Tetragonal HfZrN2O from first principles

The starting structure is a calculated one from the Open Quantum Materials Database.

Method
VASP relaxed the cell in r2SCAN, with PBE PAW potentials (N, O, Zr_sv, Hf_pv), a 520 eV cutoff, Gaussian smearing of 0.1 eV. That geometry also served for the hybrid HSE06 (VASP).

Computing times, on virtual CPUs of a shared Intel Xeon server
Method | k-points | One run
r2SCAN (VASP) | 9×9×9 | 2.4 min on 1 CPU
LAK (VASP) | 9×9×9 | 4.3 min on 1 CPU
MS0 (VASP) | 9×9×9 | 3.5 min on 1 CPU
DD-PBE0 (VASP) | 5×5×5 | 3.5 min on 12 CPUs
HSE06 (VASP) | 5×5×5 | 4.8 min on 16 CPUs
One run is the wall time to compute the 5-atom cell from scratch, at fixed geometry with those k-points, plus any analysis of its bands, orbitals and charges, which differs between methods. One run of DD-PBE0 (VASP) leaves out the run for its permittivity.

A mobility here is the drift mobility that phonons alone allow, with no impurities, defects or alloy disorder; a Hall mobility can be 0.6 to 2 times that. It is from the Boltzmann equation at the r2SCAN geometry, with bands fitted to a separate HSE06 run and spin–orbit coupling added. The phonons and couplings are PBEsol's, as the program for them takes no meta-GGA. The phonons are adjusted to match the speeds of sound and zone-centre vibrations of r2SCAN (VASP), and PBEsol's permittivity is lowered by a rule tuned to measured ones. In tests with r2SCAN the mobility was 0.7 to 1.2 times the highest measured one for the purest crystals (Si, Ge, GaAs and InP). Across 33 crystals this ratio was typically 1.3, as it was with PBEsol, and between 0.8 and 5 in four cases out of five. A change of under about 10% can be numerical. For holes, two kinds of valley lie so close in energy that HSE06's usual error could change the mobility greatly.

Structure
{"space_group": "I4mm (No. 107)", "abc_angstrom": [3.996, 3.996, 10.946], "angles": [90, 90, 90], "sites": [["N", "4b", 0, 0.5, 0.0656], ["O", "2a", 0, 0, 0.8193], ["Zr", "2a", 0, 0, 0.6397], ["Hf", "2a", 0, 0, 0.9962]]}

Properties
Property | Method and value
Band gap (eV) | r2SCAN gives 2.19, HSE06 gives 2.85
Formation energy (eV/atom) | r2SCAN gives −2.473
Volume per atom (Å³) | r2SCAN gives 17.48
Electron mobility at 300 K (mean over directions), in cm²/(V s) | r2SCAN gives 183

In r2SCAN the gap is indirect; the valence edge is mainly N p; the conduction edge is mainly Zr d and Hf d.

Stability
At 0 K, r2SCAN finds no imaginary vibration at the zone centre.